Relaxed structures: In4GaAsSb4

Films of In4GaAsSb4 with (100) faces were cut to different thicknesses. Each has the bulk's composition, and bare surfaces. Indices refer to the conventional cell of the ordered crystal (I-4m2). The in-plane lattice was held at the bulk's, and all atoms relaxed.

The (100) surface of In4GaAsSb4 (I-4m2), 4.5 Å film, relaxed in r2SCAN (VASP):
20
Lattice="4.5174 0 0 0 31.914 0 0 0 15.2497" pbc="T T F"
Sb 0 17.701 5.982
Sb 0 4.902 6.124
Sb 0 11.414 6.082
As 0 24.151 6.447
Sb 0 30.796 6.351
In 2.259 6.132 7.241
In 2.259 12.602 7.237
In 2.259 18.856 7.186
In 2.259 25.192 7.419
Ga 2.259 31.76 7.468
In 0 9.235 7.831
Ga 0 15.803 7.781
In 0 22.089 8.008
In 0 28.559 8.013
In 0 2.899 8.064
As 2.259 8.194 8.803
Sb 2.259 14.839 8.899
Sb 2.259 20.859 9.126
Sb 2.259 27.371 9.168
Sb 2.259 1.744 9.267

The (100) surface of In4GaAsSb4 (I-4m2), 4.5 Å film, relaxed in PBEsol (VASP):
20
Lattice="4.4993 0 0 0 31.709 0 0 0 15.2497" pbc="T T F"
Sb 0 17.586 5.965
Sb 0 4.861 6.128
Sb 0 11.356 6.097
Sb 0 30.619 6.333
As 0 23.994 6.434
In 2.25 18.716 7.188
In 2.25 6.078 7.256
In 2.25 12.532 7.26
In 2.25 25.025 7.423
Ga 2.25 31.561 7.47
In 0 9.17 7.827
Ga 0 15.706 7.78
In 0 21.933 7.994
In 0 28.386 7.989
In 0 2.861 8.061
As 2.25 8.139 8.816
Sb 2.25 14.764 8.917
Sb 2.25 20.715 9.121
Sb 2.25 27.211 9.153
Sb 2.25 1.732 9.285

The (100) surface of In4GaAsSb4 (I-4m2), 6.7 Å film, relaxed in r2SCAN (VASP):
30
Lattice="4.5174 0 0 0 31.914 0 0 0 17.4994" pbc="T T F"
Sb 0 4.839 6.158
Sb 0 10.99 6.15
Sb 0 30.507 6.214
Sb 0 17.29 6.284
As 0 23.924 6.341
In 2.259 6.289 6.943
In 2.259 12.466 6.893
In 2.259 18.815 6.923
In 2.259 25.226 6.907
Ga 2.259 31.755 6.964
Sb 2.259 1.811 8.75
In 0 3.57 8.75
As 2.259 8.218 8.75
In 0 9.739 8.75
Sb 2.259 14.618 8.75
Ga 0 16.175 8.75
Sb 2.259 20.986 8.75
In 0 22.733 8.75
Sb 2.259 27.4 8.75
In 0 29.146 8.75
Ga 2.259 31.755 10.535
In 2.259 6.289 10.556
In 2.259 12.466 10.607
In 2.259 18.815 10.576
In 2.259 25.226 10.593
Sb 0 17.29 11.215
As 0 23.924 11.159
Sb 0 4.839 11.342
Sb 0 10.99 11.349
Sb 0 30.507 11.286

The (100) surface of In4GaAsSb4 (I-4m2), 6.7 Å film, relaxed in PBEsol (VASP):
30
Lattice="4.4993 0 0 0 31.709 0 0 0 17.4994" pbc="T T F"
Sb 0 4.801 6.161
Sb 0 10.91 6.154
Sb 0 30.303 6.219
Sb 0 17.171 6.287
As 0 23.76 6.338
In 2.25 12.375 6.918
In 2.25 18.687 6.949
In 2.25 25.057 6.932
In 2.25 6.242 6.964
Ga 2.25 31.544 6.986
Sb 2.25 1.818 8.75
In 0 3.572 8.75
As 2.25 8.18 8.75
In 0 9.7 8.75
Sb 2.25 14.532 8.75
Ga 0 16.086 8.75
Sb 2.25 20.864 8.75
In 0 22.607 8.75
Sb 2.25 27.236 8.75
In 0 28.976 8.75
In 2.25 6.242 10.535
Ga 2.25 31.544 10.514
In 2.25 12.375 10.582
In 2.25 18.687 10.551
In 2.25 25.057 10.568
Sb 0 17.171 11.212
As 0 23.76 11.161
Sb 0 4.801 11.338
Sb 0 10.91 11.345
Sb 0 30.303 11.281

The (100) surface of In4GaAsSb4 (I-4m2), 9.0 Å film, relaxed in r2SCAN (VASP):
40
Lattice="4.5174 0 0 0 31.914 0 0 0 19.7491" pbc="T T F"
As 0 23.934 5.95
Sb 0 30.734 6.069
Sb 0 17.116 6.177
Sb 0 4.987 6.43
Sb 0 10.838 6.413
In 2.259 25.165 6.654
In 2.259 18.611 6.888
Ga 2.259 31.821 7.042
In 2.259 12.286 7.225
In 2.259 6.287 7.469
In 0 22.589 8.239
In 0 29.035 8.358
Sb 2.259 20.901 8.497
Sb 2.259 27.33 8.455
Ga 0 16.014 8.614
In 0 3.414 8.803
Sb 2.259 14.535 8.909
Sb 2.259 1.698 8.987
In 0 9.633 8.994
As 2.259 8.168 9.29
As 0 24.125 10.459
Sb 0 17.655 10.762
In 2.259 25.59 10.755
Sb 0 30.492 10.841
In 2.259 19.371 10.946
Ga 2.259 0.057 11.135
Sb 0 4.944 11.252
Sb 0 11.373 11.294
In 2.259 13.078 11.391
In 2.259 6.632 11.51
In 0 22.244 12.28
In 0 28.243 12.524
Ga 0 15.864 12.707
In 0 2.654 12.861
In 0 9.208 13.095
Sb 2.259 20.944 13.319
Sb 2.259 26.795 13.336
Sb 2.259 1.159 13.572
Sb 2.259 14.777 13.68
As 2.259 7.977 13.799

The (100) surface of In4GaAsSb4 (I-4m2), 9.0 Å film, relaxed in PBEsol (VASP):
40
Lattice="4.4993 0 0 0 31.709 0 0 0 19.7491" pbc="T T F"
As 0 23.78 5.942
Sb 0 30.542 6.071
Sb 0 17.003 6.18
Sb 0 4.954 6.444
Sb 0 10.758 6.432
In 2.25 25 6.676
In 2.25 18.483 6.921
Ga 2.25 31.615 7.062
In 2.25 12.191 7.269
In 2.25 6.232 7.509
In 0 22.447 8.228
In 0 28.859 8.356
Sb 2.25 20.773 8.509
Sb 2.25 27.164 8.459
Ga 0 15.913 8.61
In 0 3.396 8.809
Sb 2.25 14.446 8.925
Sb 2.25 1.693 9.003
In 0 9.575 9.008
As 2.25 8.12 9.314
As 0 23.974 10.435
Sb 0 17.548 10.746
In 2.25 25.429 10.741
Sb 0 30.301 10.825
In 2.25 19.251 10.94
Ga 2.25 0.058 11.139
Sb 0 4.918 11.241
Sb 0 11.309 11.29
In 2.25 13.005 11.393
In 2.25 6.593 11.521
In 0 22.087 12.24
In 0 28.045 12.48
Ga 0 15.76 12.687
In 0 2.628 12.828
In 0 9.146 13.073
Sb 2.25 20.809 13.305
Sb 2.25 26.612 13.317
Sb 2.25 1.149 13.569
Sb 2.25 14.687 13.678
As 2.25 7.926 13.807
